Relaxed structures: MgSnS2

A uniaxial stress strained a sheet of MgSnS2 along a shortest lattice vector. Positive strain is tensile. The atoms and the rest of the lattice relaxed, so that the only stress is the imposed one.

A sheet of MgSnS2, unstable to distortion according to a learned potential, relaxed in r2SCAN (VASP):
4
Lattice="-1.9985 -3.4615 0 3.997 0 0 0 0 17.769" pbc="T T F"
S 1.999 -1.154 6.56
Mg 0 0 6.723
Sn 0 0 9.967
S 1.999 -1.154 11.274

A sheet of MgSnS2, unstable to distortion according to a learned potential, relaxed in LDA (SIESTA):
4
Lattice="-1.9938 -3.4533 0 3.9875 0 0 0 0 17.769" pbc="T T F"
S 1.994 -1.151 6.639
Mg 0 0 6.813
Sn 0 0 9.874
S 1.994 -1.151 11.198

A sheet of MgSnS2, +1% uniaxial strain along a shortest lattice vector, relaxed in r2SCAN (VASP):
4
Lattice="-2.0185 -3.4388 0 4.0371 0 0 0 0 17.769" pbc="T T F"
S 2.019 -1.141 6.565
Mg 0 -0.013 6.724
Sn 2.019 -3.437 9.966
S 2.019 -1.141 11.269

A sheet of MgSnS2, +1% uniaxial strain along a shortest lattice vector, relaxed in PBE (GPAW):
4
Lattice="-2.0356 -3.4686 0 4.0711 0 0 0 0 17.769" pbc="T T F"
S 2.036 -1.15 6.548
Mg 0 -0.011 6.712
Sn -2.036 -3.468 9.979
S 2.036 -1.152 11.285

A sheet of MgSnS2, +1% uniaxial strain along a shortest lattice vector, relaxed in LDA (SIESTA):
4
Lattice="-2.0138 -3.4297 0 4.0275 0 0 0 0 17.769" pbc="T T F"
S 2.014 -1.141 6.647
Mg 0 -0.017 6.812
Sn 2.014 -3.425 9.872
S 2.014 -1.133 11.193

A sheet of MgSnS2, +2% uniaxial strain along a shortest lattice vector, relaxed in r2SCAN (VASP):
4
Lattice="-2.0385 -3.4161 0 4.077 0 0 0 0 17.769" pbc="T T F"
S 2.039 -1.126 6.572
Mg 0 -0.025 6.725
Sn 2.039 -3.414 9.964
S 2.039 -1.129 11.263

A sheet of MgSnS2, +2% uniaxial strain along a shortest lattice vector, relaxed in PBE (GPAW):
4
Lattice="-2.0557 -3.446 0 4.1114 0 0 0 0 17.769" pbc="T T F"
S 2.056 -1.135 6.554
Mg 0 -0.023 6.713
Sn 0 0 9.978
S 2.056 -1.14 11.279

A sheet of MgSnS2, +2% uniaxial strain along a shortest lattice vector, relaxed in LDA (SIESTA):
4
Lattice="-2.0337 -3.4054 0 4.0674 0 0 0 0 17.769" pbc="T T F"
S 2.034 -1.13 6.655
Mg 0 -0.034 6.811
Sn 2.034 -3.397 9.871
S 2.034 -1.115 11.188

A sheet of MgSnS2, +4% uniaxial strain along a shortest lattice vector, relaxed in r2SCAN (VASP):
4
Lattice="-2.0785 -3.3691 0 4.157 0 0 0 0 17.769" pbc="T T F"
S 2.078 -1.094 6.586
Mg 0 -0.046 6.728
Sn 0 -0.001 9.96
S 2.078 -1.105 11.25

A sheet of MgSnS2, +4% uniaxial strain along a shortest lattice vector, relaxed in PBE (GPAW):
4
Lattice="-2.096 -3.3996 0 4.1921 0 0 0 0 17.769" pbc="T T F"
S 2.096 -1.112 6.569
Mg 0 -0.052 6.717
Sn 2.096 -3.395 9.974
S 2.096 -1.107 11.265

A sheet of MgSnS2, +4% uniaxial strain along a shortest lattice vector, relaxed in LDA (SIESTA):
4
Lattice="-2.0736 -3.3544 0 4.1472 0 0 0 0 17.769" pbc="T T F"
S 2.074 -1.102 6.672
Mg 0 -0.064 6.811
Sn 2.074 -3.344 9.867
S 2.074 -1.08 11.175

A sheet of MgSnS2, +4% uniaxial strain along a shortest lattice vector, other dimensions held, relaxed in r2SCAN (VASP):
4
Lattice="-2.0785 -3.4616 0 4.157 0 0 0 0 17.769" pbc="T T F"
S 2.078 -1.139 6.613
Mg 0 -0.028 6.733
Sn 2.078 -3.458 9.958
S 2.078 -1.144 11.22

A sheet of MgSnS2, +4% uniaxial strain along a shortest lattice vector, other dimensions held, relaxed in PBE (GPAW):
4
Lattice="-2.096 -3.4908 0 4.1921 0 0 0 0 17.769" pbc="T T F"
S 2.096 -1.156 6.597
Mg 0 -0.034 6.722
Sn 2.096 -3.481 9.972
S 2.096 -1.146 11.234

A sheet of MgSnS2, +4% uniaxial strain along a shortest lattice vector, other dimensions held, relaxed in LDA (SIESTA):
4
Lattice="-2.0736 -3.4534 0 4.1472 0 0 0 0 17.769" pbc="T T F"
S 2.074 -1.148 6.711
Mg 0 -0.041 6.807
Sn 2.074 -3.441 9.865
S 2.074 -1.126 11.141
